Trigonal Be3Zn4S5Se2 from first principles

Be3Zn4S5Se2 was derived from Mg3Zn4S5Se2 (R3m; itself made from ZnS by substitution) by replacing Mg by Be.

Method
Structure relaxed by r2SCAN in the program VASP. Also run on that structure: the hybrid HSE06 (VASP). Relaxed separately: PBEsol (VASP).

Computing times, on virtual CPUs of a shared AMD EPYC server
Method | k-points | One run
r2SCAN (VASP) | 8×8×8 | 5.6 min on 16 CPUs
PBEsol (VASP) | 8×8×8 | 3 min on 6 CPUs
HSE06 (VASP) | 4×4×4 | 18 min on 16 CPUs
One run is the wall time to compute the 14-atom cell from scratch, at fixed geometry with those k-points, plus any analysis of its bands, orbitals and charges, which differs between methods.

The formation energy's elemental references include the S8 molecule.

Structure
data_Be3Zn4S5Se2
_symmetry_space_group_name_H-M 'R3m'
_symmetry_Int_Tables_number 160
_cell_length_a 3.709
_cell_length_b 3.709
_cell_length_c 64.071
_cell_angle_alpha 90
_cell_angle_beta 90
_cell_angle_gamma 120
loop_
_atom_site_label
_atom_site_fract_x
_atom_site_fract_y
_atom_site_fract_z
Be1 0 0 0.0009
Be2 0 0 0.4731
Be3 0 0 0.7142
S1 0 0 0.9683
S2 0 0 0.2522
S3 0 0 0.5361
S4 0 0 0.4403
S5 0 0 0.0574
Zn1 0 0 0.2884
Zn2 0 0 0.5723
Zn3 0 0 0.1894
Zn4 0 0 0.0937
Se1 0 0 0.1514
Se2 0 0 0.6792

Properties
Band gap (eV): r2SCAN gives 3.25, HSE06 gives 3.87, PBEsol gives 2.61
Formation energy (eV/atom): r2SCAN gives −0.983, PBEsol gives −0.830
Volume per atom (Å³): r2SCAN gives 18.18, PBEsol gives 17.87
Harmonic-mean electron mass (m_e): r2SCAN gives 0.266, PBEsol gives 0.235

In r2SCAN the gap is direct; the valence edge is mainly S p and Se p; the conduction edge is mainly Zn s and S s.

Stability
At 0 K, the machine-learned potential MACE-MPA-0 finds no imaginary vibration in a supercell of 56 atoms.